Tetragonal Y2IrAgC from first principles

Y2IrAgC was built from Y2IrAuC (P4/mmm) by replacing Au by Ag.

Method
Our DFT code relaxed the cell in r2SCAN, with our DFT code's soft PAW datasets, plane waves to 500 eV, Gaussian smearing of 0.1 eV. A copy was also relaxed with the hybrid HSE06 (our DFT code).

Computing times, on virtual CPUs of a shared AMD EPYC server
Method | k-points | One run
r2SCAN (our DFT code) | 7×7×9 | 29 s on 1 CPU
r2SCAN (VASP) | 7×7×9 | not given
MS0 (VASP) | 7×7×9 | not given
r2SCAN+SOC (our DFT code) | 7×7×9 | 68 s on 1 CPU
HSE06 (our DFT code) | 6×6×7 | 59 s on 2 CPUs
One run is the wall time to compute the 5-atom cell from scratch, at fixed geometry with those k-points, plus any analysis of its bands, orbitals and charges, which differs between methods.

The formation energy's elemental references include diamond-cubic C. The plasma energy is the unscreened one, from the bands' slopes on the Fermi surface, which was sampled on a fine grid of its own, and not on the k-mesh. It is not the plasmon's energy, which is shifted by transitions between bands. Among metals that have been measured, Drude fits to optical data mostly come within 10% of such values for simple and noble metals. They are up to about 40% lower for transition metals and their compounds, and lower still for strongly correlated ones. The mean over directions is a root mean square. Spin-orbit coupling can matter with Ir: in tests on metals with 5d elements, it lowered the plasma energy by 5% typically and 17% at most. The product ρλ of resistivity and mean free path follows from the Fermi surface alone, which was sampled on a fine grid of its own, and not on the k-mesh. It assumes one mean free path λ for all electrons, and gives neither ρ nor λ by itself. The smaller it is, the less resistivity a thin film's or wire's surfaces add. As a guide to real films it is rough: among metals that have been measured, fits to resistivity against thickness match it for some, and are larger for most, at times tenfold. The mean over directions is a harmonic one. Spin-orbit coupling can matter with Ir: in tests on W and Pt, it raised ρλ by 10 to 25%. HSE06 tends to make a metal's bands too wide and its moments too large, so a GGA is often nearer to measurement.

Structure
The crystal is tetragonal (P4/mmm). Its primitive cell in extended XYZ format, in Å:
5
Lattice="5.0182 0 0 0 5.0182 0 0 0 3.8455" pbc="T T T"
C 0 0 1.923
Y 0 2.509 1.923
Y 2.509 0 1.923
Ir 0 0 0
Ag 2.509 2.509 0

Stability
At 0 K, HSE06 finds no imaginary vibration at the zone centre, though the machine-learned potential PET-OMat-S finds it unstable, with imaginary vibration in a supercell of 80 atoms (down to 35i cm⁻¹).

Properties
Method | Formation energy (eV/atom) | Volume per atom (Å³) | Drude plasma energy (mean over directions), in eV | Resistivity times mean free path, ρλ (mean over directions), in 10⁻¹⁶ Ω m²
r2SCAN | −0.654 | 19.37 | 3.94 | 20.7
HSE06 | −0.648 | 19.31 | n/a | n/a

It has no band gap in r2SCAN. It has none in HSE06 either.